Relaxed structures: Na4LiI5

Biaxial strain was applied to Na4LiI5 in the (11-20) plane. Positive strain is tensile. Indices refer to the conventional cell of the ordered crystal (R-3m). On the cubic axes of the simpler crystal in which Na and Li aren't told apart, (11-20) is of the type {110}. The atoms and the rest of the lattice relaxed, so that the only stress is the imposed one.

Na4LiI5 (R-3m), -2% biaxial strain in the (11-20) plane, relaxed in HSE06 (VASP):
{"group": "C2/m", "cell": {"a": 7.655, "b": 4.592, "c": 18.359, "beta": 97.99}, "sites": [["I", "2d", 0, 0.5, 0.5], ["I", "4i", 0.1015, 0, 0.2951], ["I", "4i", 0.2034, 0.5, 0.0894], ["Li", "2a", 0, 0, 0], ["Na", "4i", 0.0975, 0.5, 0.8073], ["Na", "4i", 0.1994, 0, 0.6025]]}

Na4LiI5 (R-3m), -2% biaxial strain in the (11-20) plane, relaxed in PBEsol (VASP):
{"group": "C2/m", "cell": {"a": 7.549, "b": 4.527, "c": 18.145, "beta": 97.97}, "sites": [["I", "2d", 0, 0.5, 0.5], ["I", "4i", 0.1008, 0, 0.2948], ["I", "4i", 0.2014, 0.5, 0.0887], ["Li", "2a", 0, 0, 0], ["Na", "4i", 0.0988, 0.5, 0.8077], ["Na", "4i", 0.1995, 0, 0.6026]]}

Na4LiI5 (R-3m), -2% biaxial strain in the (11-20) plane, relaxed in r2SCAN (VASP):
{"group": "C2/m", "cell": {"a": 7.62, "b": 4.569, "c": 18.265, "beta": 97.99}, "sites": [["I", "2d", 0, 0.5, 0.5], ["I", "4i", 0.1011, 0, 0.2954], ["I", "4i", 0.2028, 0.5, 0.0905], ["Li", "2a", 0, 0, 0], ["Na", "4i", 0.0978, 0.5, 0.8067], ["Na", "4i", 0.2001, 0, 0.6024]]}

Na4LiI5 (R-3m), -1% biaxial strain in the (11-20) plane, relaxed in HSE06 (VASP):
{"group": "C2/m", "cell": {"a": 7.733, "b": 4.551, "c": 18.546, "beta": 97.99}, "sites": [["I", "2d", 0, 0.5, 0.5], ["I", "4i", 0.1, 0, 0.2951], ["I", "4i", 0.2, 0.5, 0.0893], ["Li", "2a", 0, 0, 0], ["Na", "4i", 0.1, 0.5, 0.8072], ["Na", "4i", 0.1999, 0, 0.6025]]}

Na4LiI5 (R-3m), -1% biaxial strain in the (11-20) plane, relaxed in PBEsol (VASP):
{"group": "C2/m", "cell": {"a": 7.626, "b": 4.486, "c": 18.33, "beta": 97.97}, "sites": [["I", "2d", 0, 0.5, 0.5], ["I", "4i", 0.0993, 0, 0.2947], ["I", "4i", 0.1987, 0.5, 0.0885], ["Li", "2a", 0, 0, 0], ["Na", "4i", 0.101, 0.5, 0.8078], ["Na", "4i", 0.2003, 0, 0.6026]]}

Na4LiI5 (R-3m), -1% biaxial strain in the (11-20) plane, relaxed in r2SCAN (VASP):
{"group": "C2/m", "cell": {"a": 7.698, "b": 4.525, "c": 18.451, "beta": 97.99}, "sites": [["I", "2d", 0, 0.5, 0.5], ["I", "4i", 0.0986, 0, 0.2955], ["I", "4i", 0.1989, 0.5, 0.0904], ["Li", "2a", 0, 0, 0], ["Na", "4i", 0.102, 0.5, 0.8067], ["Na", "4i", 0.2013, 0, 0.6023]]}

Na4LiI5 (R-3m), +1% biaxial strain in the (11-20) plane, relaxed in HSE06 (VASP):
{"group": "C2/m", "cell": {"a": 7.889, "b": 4.473, "c": 18.921, "beta": 97.99}, "sites": [["I", "2d", 0, 0.5, 0.5], ["I", "4i", 0.0961, 0, 0.2949], ["I", "4i", 0.1923, 0.5, 0.0891], ["Li", "2a", 0, 0, 0], ["Na", "4i", 0.1054, 0.5, 0.8076], ["Na", "4i", 0.2023, 0, 0.6026]]}

Na4LiI5 (R-3m), +1% biaxial strain in the (11-20) plane, relaxed in PBEsol (VASP):
{"group": "C2/m", "cell": {"a": 7.78, "b": 4.412, "c": 18.701, "beta": 97.97}, "sites": [["I", "2d", 0, 0.5, 0.5], ["I", "4i", 0.0973, 0, 0.2946], ["I", "4i", 0.1936, 0.5, 0.0883], ["Li", "2a", 0, 0, 0], ["Na", "4i", 0.1041, 0.5, 0.808], ["Na", "4i", 0.2014, 0, 0.6027]]}

Na4LiI5 (R-3m), +1% biaxial strain in the (11-20) plane, relaxed in r2SCAN (VASP):
{"group": "C2/m", "cell": {"a": 7.854, "b": 4.457, "c": 18.824, "beta": 97.99}, "sites": [["I", "2d", 0, 0.5, 0.5], ["I", "4i", 0.0943, 0, 0.2949], ["I", "4i", 0.1923, 0.5, 0.0901], ["Li", "2a", 0, 0, 0], ["Na", "4i", 0.1073, 0.5, 0.8073], ["Na", "4i", 0.2044, 0, 0.6029]]}

Na4LiI5 (R-3m), +2% biaxial strain in the (11-20) plane, relaxed in HSE06 (VASP):
{"group": "C2/m", "cell": {"a": 7.967, "b": 4.442, "c": 19.108, "beta": 97.99}, "sites": [["I", "2d", 0, 0.5, 0.5], ["I", "4i", 0.0951, 0, 0.2949], ["I", "4i", 0.1885, 0.5, 0.0892], ["Li", "2a", 0, 0, 0], ["Na", "4i", 0.1071, 0.5, 0.8075], ["Na", "4i", 0.2023, 0, 0.6027]]}

Na4LiI5 (R-3m), +2% biaxial strain in the (11-20) plane, relaxed in PBEsol (VASP):
{"group": "C2/m", "cell": {"a": 7.857, "b": 4.378, "c": 18.886, "beta": 97.97}, "sites": [["I", "2d", 0, 0.5, 0.5], ["I", "4i", 0.0964, 0, 0.2946], ["I", "4i", 0.1909, 0.5, 0.0883], ["Li", "2a", 0, 0, 0], ["Na", "4i", 0.1059, 0.5, 0.808], ["Na", "4i", 0.2017, 0, 0.6027]]}

Na4LiI5 (R-3m), +2% biaxial strain in the (11-20) plane, relaxed in r2SCAN (VASP):
{"group": "C2/m", "cell": {"a": 7.931, "b": 4.427, "c": 19.01, "beta": 97.99}, "sites": [["I", "2d", 0, 0.5, 0.5], ["I", "4i", 0.0952, 0, 0.2949], ["I", "4i", 0.1902, 0.5, 0.0901], ["Li", "2a", 0, 0, 0], ["Na", "4i", 0.1068, 0.5, 0.8074], ["Na", "4i", 0.2025, 0, 0.6028]]}

Na4LiI5 (R-3m), +2% biaxial strain in the (11-20) plane, other dimensions held, relaxed in HSE06 (VASP):
{"group": "C2/m", "cell": {"a": 7.967, "b": 4.51, "c": 19.108, "beta": 97.99}, "sites": [["I", "2d", 0, 0.5, 0.5], ["I", "4i", 0.0972, 0, 0.295], ["I", "4i", 0.1923, 0.5, 0.0892], ["Li", "2a", 0, 0, 0], ["Na", "4i", 0.1044, 0.5, 0.8074], ["Na", "4i", 0.2011, 0, 0.6025]]}

Na4LiI5 (R-3m), +2% biaxial strain in the (11-20) plane, other dimensions held, relaxed in PBEsol (VASP):
{"group": "C2/m", "cell": {"a": 7.857, "b": 4.448, "c": 18.886, "beta": 97.97}, "sites": [["I", "2d", 0, 0.5, 0.5], ["I", "4i", 0.0972, 0, 0.2946], ["I", "4i", 0.1931, 0.5, 0.0883], ["Li", "2a", 0, 0, 0], ["Na", "4i", 0.1043, 0.5, 0.8079], ["Na", "4i", 0.2014, 0, 0.6027]]}

Na4LiI5 (R-3m), +2% biaxial strain in the (11-20) plane, other dimensions held, relaxed in r2SCAN (VASP):
{"group": "C2/m", "cell": {"a": 7.931, "b": 4.489, "c": 19.01, "beta": 97.99}, "sites": [["I", "2d", 0, 0.5, 0.5], ["I", "4i", 0.0979, 0, 0.2951], ["I", "4i", 0.1938, 0.5, 0.0902], ["Li", "2a", 0, 0, 0], ["Na", "4i", 0.1034, 0.5, 0.8072], ["Na", "4i", 0.2008, 0, 0.6027]]}
